Relaxed structures: Al2PAs

In Al2PAs, one P atom in 8 (site 1 of 2) was replaced by Ge or Se. All runs used one cell of 32 atoms, in which the atoms and the lattice relaxed.

Ge substituting for P (site 1 of 2) in Al2PAs (R3m), 1 in 8, spin-polarized, relaxed in PBEsol (VASP):
{"group": "R3m", "cell": {"a": 7.893, "c": 38.938}, "sites": [["Al", "3a", 0, 0, 0.062], ["Al", "3a", 0, 0, 0.3121], ["Al", "3a", 0, 0, 0.564], ["Al", "3a", 0, 0, 0.8125], ["Al", "9b", 0, 0.5, 0.5648], ["Al", "9b", 0.0057, 0.5029, 0.3113], ["Al", "9b", 0.1668, 0.3336, 0.3932], ["Al", "9b", 0.1672, 0.3345, 0.1461], ["As", "3a", 0, 0, 0.5015], ["As", "3a", 0, 0, 0.7491], ["As", "9b", 0, 0.5, 0.5015], ["As", "9b", 0.1683, 0.3366, 0.0832], ["Ge", "3a", 0, 0, 0.0001], ["P", "3a", 0, 0, 0.251], ["P", "9b", 0.0006, 0.5003, 0.9987], ["P", "9b", 0.0023, 0.5011, 0.2504]]}

Se substituting for P (site 1 of 2) in Al2PAs (R3m), 1 in 8, spin-polarized, relaxed in PBEsol (VASP):
{"group": "R3m", "cell": {"a": 7.912, "c": 38.514}, "sites": [["Al", "3a", 0, 0, 0.187], ["Al", "3a", 0, 0, 0.4348], ["Al", "3a", 0, 0, 0.6881], ["Al", "3a", 0, 0, 0.9367], ["Al", "9b", 0.0001, 0.5001, 0.1871], ["Al", "9b", 0.0013, 0.5006, 0.4349], ["Al", "9b", 0.0019, 0.501, 0.9397], ["Al", "9b", 0.1771, 0.3542, 0.0222], ["As", "3a", 0, 0, 0.2508], ["As", "3a", 0, 0, 0.4986], ["As", "9b", 0.0001, 0.5001, 0.4986], ["As", "9b", 0.0027, 0.5014, 0.251], ["P", "3a", 0, 0, 0.7492], ["P", "9b", 0.0005, 0.5003, 0.7496], ["P", "9b", 0.1681, 0.3361, 0.3345], ["Se", "3a", 0, 0, 0.0017]]}
